Hexagonal RuNi3SiGe from first principles

This crystal was modelled from CoNi3SiGe (P-6m2; itself made from Ni2Si by substitution) by replacing Co by Ru.

Method
VASP relaxed the cell in r2SCAN, with PBE PAW potentials (Si, Ni, Ge_d, Ru_pv), a 500 eV cutoff, Gaussian smearing of 0.1 eV. That geometry also served for the hybrid HSE06 (VASP). A copy was also relaxed with PBEsol (VASP).

Computing times, on virtual CPUs of a shared Intel Xeon server
Method | k-points | One run
r2SCAN (VASP) | 10×10×7 | not given
PBEsol (VASP) | 10×10×7 | not given
rSCAN (GPAW) | 10×10×7 | 2.7 min on 6 CPUs
HSE06 (VASP) | 8×8×6 | not given
RPA@r2SCAN (VASP) | n/a | not given
One run is the wall time to compute the 6-atom cell from scratch, at fixed geometry with those k-points, plus any analysis of its bands, orbitals and charges, which differs between methods. HSE06 (VASP) takes its exact exchange from every second k-point along each axis. The RPA's time for a cell covers about twenty starts of its program, on the primitive cell and several k-meshes, which count as one run.

A machine-learned potential finds that this structure, once disturbed, distorts and gains at least 93 meV per atom. The properties listed below are for a state with no moment on Ni. Optical values are for the mean permittivity over polarisations, from direct transitions, broadened by 0.1 eV or more, and lack excitons, local fields and phonons. They have a k-mesh of their own (16×16×12), which can leave them a few per cent off. Free electrons have Gaussian fillings of 0.2 eV here, and an assumed damping of 0.1 eV. In tests on known metals, the reflectance of orange or red light was typically 5 points off, but up to 30 in coloured ones such as copper and gold. In tests on known crystals, the index and extinction at 193 nm were typically 0.1 off, and at times 0.6. HSE06 tends to make a metal's bands too wide and its moments too large, so a GGA is often nearer to measurement. The density of states is a broadened average over interpolated bands, and can be 20% or more from the value at the Fermi level itself.

Structure
The crystal is hexagonal (P-6m2). Its primitive cell in extended XYZ format, in Å:
6
Lattice="4.0574 0 0 -2.0287 3.5138 0 0 0 5.025" pbc="T T T"
Si 0 2.343 2.513
Ru 0 2.343 0
Ni 2.029 1.171 2.513
Ni 0 0 1.316
Ni 0 0 3.709
Ge 2.029 1.171 0

Properties
Property | r2SCAN | HSE06 | PBEsol
Formation energy (eV/atom) | −0.234 | n/a | −0.310
Volume per atom (Å³) | 11.94 | n/a | 11.84
Reflectance at 589 nm (%) | 53.4 | n/a | 51.9
Refractive index at 589 nm | 2.47 | n/a | 2.50
Extinction coefficient at 193 nm | 2.26 | n/a | 2.48
Density of states at E_F (states/eV per atom) | 0.61 | 0.39 | 0.63

It has no band gap in r2SCAN, and the states at the Fermi level are mainly Ni d and Ru d. It has none in HSE06 either.

Stability
At 0 K, the machine-learned potential PET-OMat-S finds it unstable against strain. The RPA's numerical error is about 5 meV per atom in a crystal with a clear gap and 15 in one without, or at times three times that, so it doesn't resolve smaller differences. Its formation energies count from magnetic elements whose own energies can be 0.1 to 0.2 eV per atom off. In RPA@r2SCAN (VASP), at the r2SCAN geometry, this crystal's formation energy from the elements is −0.189 eV/atom.